Relaxed structures: WSTe

Sheets with different numbers of (0001) layers were taken from layered WSTe, stacked as in the bulk. Indices refer to the conventional cell of the ordered crystal (P-3m1). Each sheet stands free in vacuum, and its atoms and in-plane lattice relaxed.

A sheet of WSTe (P-3m1), 1 layer, relaxed in PBE+D3(BJ) (VASP):
3
Lattice="3.3289 0 0 -1.6645 2.8829 0 0 0 16.4083" pbc="T T F"
Te 0 1.922 6.5
W 1.664 0.961 8.42
S 0 1.922 9.909

A sheet of WSTe (P-3m1), 2 layers, relaxed in PBE+D3(BJ) (VASP):
6
Lattice="3.3267 0 0 -1.6633 2.881 0 0 0 22.7158" pbc="T T F"
Te 0 1.921 6.492
W 1.663 0.96 8.411
S 0 1.921 9.897
S 1.663 0.96 12.818
W 0 1.921 14.304
Te 1.663 0.96 16.224

A sheet of WSTe (P-3m1), 3 layers, relaxed in PBE+D3(BJ) (VASP):
9
Lattice="3.3236 0 0 -1.6618 2.8783 0 0 0 29.384" pbc="T T F"
Te 0 1.919 6.484
W 1.662 0.959 8.405
S 0 1.919 9.892
S 1.662 0.959 12.808
W 0 1.919 14.295
Te 1.662 0.959 16.216
Te 0 1.919 19.49
W 1.662 0.959 21.413
S 0 1.919 22.903

A sheet of WSTe (P-3m1), 5 layers, relaxed in PBE+D3(BJ) (VASP):
15
Lattice="3.3225 0 0 -1.6613 2.8774 0 0 0 42.3598" pbc="T T F"
Te 0 1.918 6.474
W 1.661 0.959 8.395
S 0 1.918 9.883
S 1.661 0.959 12.798
W 0 1.918 14.285
Te 1.661 0.959 16.206
Te 0 1.918 19.475
W 1.661 0.959 21.396
S 0 1.918 22.883
S 1.661 0.959 25.794
W 0 1.918 27.281
Te 1.661 0.959 29.202
Te 0 1.918 32.476
W 1.661 0.959 34.399
S 0 1.918 35.889
